Relaxed structures: Pt2S3Te

Hydrostatic pressure was applied to Pt2S3Te. The atoms and the lattice relaxed at each pressure.

Pt2S3Te (P-1), relaxed in PBEsol (VASP):
{"group": "P-1", "cell": {"a": 6.214, "b": 6.387, "c": 7.346, "alpha": 106.79, "beta": 107.01, "gamma": 108.76}, "sites": [["Pt", "2i", 0.2536, 0.7506, 0.2466], ["Pt", "2i", 0.2601, 0.7642, 0.7617], ["S", "2i", 0.0293, 0.3103, 0.0849], ["S", "2i", 0.4517, 0.2059, 0.9164], ["S", "2i", 0.4713, 0.1861, 0.4116], ["Te", "2i", 0.0722, 0.2867, 0.5881]]}

Pt2S3Te (P-1), relaxed in OFR2 (VASP):
{"group": "P-1", "cell": {"a": 6.544, "b": 6.739, "c": 7.301, "alpha": 106.0, "beta": 105.86, "gamma": 113.37}, "sites": [["Pt", "2i", 0.2535, 0.7514, 0.2468], ["Pt", "2i", 0.2589, 0.7624, 0.7605], ["S", "2i", 0.025, 0.3167, 0.0848], ["S", "2i", 0.4597, 0.1969, 0.9176], ["S", "2i", 0.4756, 0.1805, 0.4119], ["Te", "2i", 0.0624, 0.2946, 0.587]]}

Pt2S3Te (P-1), at 0.5 GPa, relaxed in PBEsol (VASP):
{"group": "P-1", "cell": {"a": 6.132, "b": 6.299, "c": 7.348, "alpha": 107.08, "beta": 107.24, "gamma": 107.6}, "sites": [["Pt", "2i", 0.2537, 0.7501, 0.2465], ["Pt", "2i", 0.2602, 0.7648, 0.762], ["S", "2i", 0.0312, 0.3074, 0.0845], ["S", "2i", 0.4492, 0.2089, 0.9166], ["S", "2i", 0.4694, 0.1883, 0.4116], ["Te", "2i", 0.0744, 0.2851, 0.5884]]}

Pt2S3Te (P-1), at 1 GPa, relaxed in PBEsol (VASP):
{"group": "P-1", "cell": {"a": 6.074, "b": 6.235, "c": 7.348, "alpha": 108.21, "beta": 106.48, "gamma": 106.72}, "sites": [["Pt", "2i", 0.0019, 0.9969, 0.7622], ["Pt", "2i", 0.4925, 0.4966, 0.2464], ["S", "2i", 0.0306, 0.2945, 0.0831], ["S", "2i", 0.4437, 0.2215, 0.4117], ["S", "2i", 0.4486, 0.221, 0.9161], ["Te", "2i", 0.0125, 0.3046, 0.5884]]}

Pt2S3Te (P-1), at 1 GPa, relaxed in r2SCAN (VASP) (doubtful: it relaxed to a cell whose proportions differ from the given one's by over 8%):
{"group": "P-1", "cell": {"a": 6.574, "b": 6.779, "c": 7.299, "alpha": 106.88, "beta": 104.77, "gamma": 113.77}, "sites": [["Pt", "2i", 0.0016, 0.9982, 0.7606], ["Pt", "2i", 0.4931, 0.4954, 0.2467], ["S", "2i", 0.0417, 0.2784, 0.0821], ["S", "2i", 0.4356, 0.2321, 0.4118], ["S", "2i", 0.4397, 0.2326, 0.9152], ["Te", "2i", 0.0247, 0.2912, 0.5869]]}

Pt2S3Te (P-1), at 2 GPa, relaxed in PBEsol (VASP):
{"group": "P-1", "cell": {"a": 5.994, "b": 6.144, "c": 7.341, "alpha": 108.34, "beta": 106.86, "gamma": 105.5}, "sites": [["Pt", "2i", 0.0021, 0.9966, 0.7626], ["Pt", "2i", 0.492, 0.497, 0.2462], ["S", "2i", 0.0278, 0.2976, 0.0828], ["S", "2i", 0.4461, 0.2187, 0.4116], ["S", "2i", 0.4514, 0.218, 0.9168], ["Te", "2i", 0.0109, 0.3063, 0.5887]]}

Pt2S3Te (P-1), at 2 GPa, relaxed in r2SCAN (VASP):
{"group": "P-1", "cell": {"a": 6.375, "b": 6.533, "c": 7.31, "alpha": 107.23, "beta": 105.61, "gamma": 111.07}, "sites": [["Pt", "2i", 0.0022, 0.9974, 0.761], ["Pt", "2i", 0.493, 0.4957, 0.2465], ["S", "2i", 0.0372, 0.2853, 0.0811], ["S", "2i", 0.4386, 0.2262, 0.4118], ["S", "2i", 0.4438, 0.2267, 0.9159], ["Te", "2i", 0.0204, 0.2975, 0.5871]]}

Pt2S3Te (P-1), at 2 GPa, relaxed in OFR2 (VASP):
{"group": "P-1", "cell": {"a": 6.143, "b": 6.282, "c": 7.327, "alpha": 107.1, "beta": 107.15, "gamma": 107.79}, "sites": [["Pt", "2i", 0.2536, 0.7499, 0.2465], ["Pt", "2i", 0.2591, 0.7646, 0.7615], ["S", "2i", 0.0329, 0.3038, 0.0835], ["S", "2i", 0.4499, 0.2116, 0.9182], ["S", "2i", 0.4679, 0.1913, 0.4115], ["Te", "2i", 0.073, 0.2844, 0.5879]]}
